Crystal record: La4InTe3 (I4/mmm)

The starting structure is a calculated one from the Alexandria database (agm006019886).

How was it computed?
r2SCAN: meta-GGA DFT (our DFT code), gave the structure
HSE06: hybrid DFT (our DFT code), at the r2SCAN geometry
PBEsol: plane-wave DFT (our DFT code), relaxed for itself
MACE-MPA-0: machine-learned potential, relaxed for itself

Computing times, on virtual CPUs of a shared AMD EPYC server
Method | k-points | One run
r2SCAN (our DFT code) | 8×8×8 | 78 s on 2 CPUs
r2SCAN (VASP) | 8×8×8 | not given
PBEsol (our DFT code) | 8×8×8 | 78 s on 1 CPU
rMS-RPBEl (VASP) | 8×8×8 | not given
r2SCAN+SOC (our DFT code) | 8×8×8 | 1.8 min on 4 CPUs
HSE06 (our DFT code) | 8×8×8 | 1.7 min on 16 CPUs
HSE12 (our DFT code) | 8×8×8 | 1.9 min on 16 CPUs
MACE-MPA-0 | n/a | under 1 s on 1 CPU
One run is the wall time to compute the 8-atom cell from scratch, at fixed geometry with those k-points, plus any analysis of its bands, orbitals and charges, which differs between methods.

HSE06 tends to make a metal's bands too wide and its moments too large, so a GGA is often nearer to measurement. The density of states is a broadened average over interpolated bands, and can be 20% or more from the value at the Fermi level itself.

Where are the atoms?
data_La4InTe3
_symmetry_space_group_name_H-M 'I4/mmm'
_symmetry_Int_Tables_number 139
_cell_length_a 6.518
_cell_length_b 6.518
_cell_length_c 13.078
_cell_angle_alpha 90
_cell_angle_beta 90
_cell_angle_gamma 90
loop_
_atom_site_label
_atom_site_fract_x
_atom_site_fract_y
_atom_site_fract_z
In1 0 0 0
Te1 0 0 0.5
Te2 0 0.5 0.25
La1 0 0.5 0
La2 0 0 0.2478

What is known of its stability?
At 0 K, PBEsol finds no imaginary vibration at the zone centre.

What does the calculation predict?
Property | r2SCAN | HSE06 | PBEsol | MACE-MPA-0
Formation energy (eV/atom) | −1.563 | n/a | −1.323 | −1.339
Volume per atom (Å³) | 34.73 | n/a | 32.95 | 34.48
Bulk modulus (GPa) | n/a | n/a | 57 | 48
Density of states at E_F (states/eV per atom) | 0.40 | 0.31 | 0.45 | n/a
Shear modulus (GPa) | n/a | n/a | 27 | 23
Debye temperature from elasticity (K) | n/a | n/a | 210 | 194
Highest phonon at Γ (cm⁻¹) | n/a | n/a | 150 | 124

It has no band gap in r2SCAN. It has none in HSE06 or HSE12 either.